Relaxed structures: ZrTiO4

Films of ZrTiO4 were cut with (001) or (100) faces. Each has the bulk's composition, and bare surfaces. Indices refer to the conventional cell of the ordered crystal (C2/m). The in-plane lattice was held at the bulk's, and all atoms relaxed.

The (001) surface of ZrTiO4 (C2/m), 14.5 Å film, relaxed in PBEsol (Quantum ESPRESSO):
24
Lattice="3.8847 0 0 -1.9423 5.427 0 0 0 26.1698" pbc="T T F"
O 0 0.724 6.549
O 0 3.729 7.152
Zr 1.942 4.344 7.423
Ti 0 1.851 7.96
O 1.942 2.261 7.973
O 0 0.08 8.97
O 0 2.378 10.003
Ti 0 0.672 10.889
O 1.942 0.289 10.985
O 1.942 4.186 11.479
Zr 0 3.663 11.622
O 0 1.685 12.466
O 0 3.905 13.704
Zr 0 1.926 14.547
O 1.942 1.403 14.69
O 1.942 5.301 15.185
Ti 0 4.918 15.28
O 0 3.212 16.166
O 1.942 0.082 17.199
O 1.942 3.328 18.197
Ti 0 3.739 18.21
Zr 1.942 1.246 18.747
O 0 1.86 19.018
O 0 4.866 19.621
